Relaxed structures: TiSnTe4

One point defect at a time was put into TiSnTe4: Ti vacancy; Ti-on-Sn antisite. The perfect cell has 24 atoms. Its lattice was held, and the atoms relaxed.

A neutral Ti vacancy in TiSnTe4 (P2/m), 24-atom cell, relaxed in PBE+D3(BJ):
{"group": "C2/m", "cell": {"a": 12.361, "b": 15.324, "c": 9.299, "beta": 128.63}, "sites": [["Sn", "8j", 0.229, 0.1258, 0.4744], ["Te", "4i", 0.0086, 0, 0.6568], ["Te", "4i", 0.0236, 0.5, 0.3111], ["Te", "8j", 0.0126, 0.2645, 0.3071], ["Te", "8j", 0.189, 0.1167, 0.1163], ["Te", "8j", 0.2029, 0.3724, 0.1462], ["Ti", "2b", 0, 0.5, 0], ["Ti", "4g", 0, 0.2445, 0]]}

A neutral Ti-on-Sn antisite in TiSnTe4 (P2/m), 24-atom cell, relaxed in PBE+D3(BJ):
{"group": "C2/m", "cell": {"a": 12.361, "b": 15.324, "c": 9.299, "beta": 128.63}, "sites": [["Sn", "2c", 0, 0, 0.5], ["Sn", "4h", 0, 0.2467, 0.5], ["Te", "4i", 0.0291, 0.5, 0.8244], ["Te", "4i", 0.0516, 0, 0.8642], ["Te", "8j", 0.0461, 0.2469, 0.8593], ["Te", "8j", 0.2186, 0.3828, 0.6639], ["Te", "8j", 0.2416, 0.1203, 0.7108], ["Ti", "2d", 0, 0.5, 0.5], ["Ti", "8j", 0.24, 0.3752, 0.9787]]}
